Relaxed structures: ScAl3O6

In ScAl3O6, every Sc atom was replaced by Y or In. Each began in the structure of ScAl3O6, and the atoms and the lattice relaxed within its symmetry.

YAl3O6 (Cm), held on the lattice of ScAl3O6, relaxed in PBE (VASP):
{"group": "Cm", "cell": {"a": 10.927, "b": 2.96, "c": 6.385, "beta": 105.91}, "sites": [["Al", "2a", 0.1212, 0, 0.8213], ["Al", "2a", 0.1604, 0.5, 0.3539], ["Al", "2a", 0.3425, 0, 0.6744], ["O", "2a", 0.0052, 0.5, 0.2004], ["O", "2a", 0.0189, 0.5, 0.7809], ["O", "2a", 0.1541, 0, 0.5372], ["O", "2a", 0.1986, 0, 0.1337], ["O", "2a", 0.2883, 0.5, 0.8347], ["O", "2a", 0.3365, 0.5, 0.4879], ["Y", "2a", 0.3744, 0.5, 0.1756]]}
